Relaxed structures: Be

Biaxial strain was applied to pure Be in the (0001) plane. Positive strain is tensile. The atoms and the rest of the lattice relaxed, so that the only stress is the imposed one.

Be (P63/mmc), -1.6% biaxial strain in the (0001) plane, relaxed in PBEsol (Quantum ESPRESSO):
{"group": "P6_3/mmc", "cell": {"a": 2.222, "c": 3.55}, "sites": [["Be", "2d", "1/3", "2/3", 0.75]]}
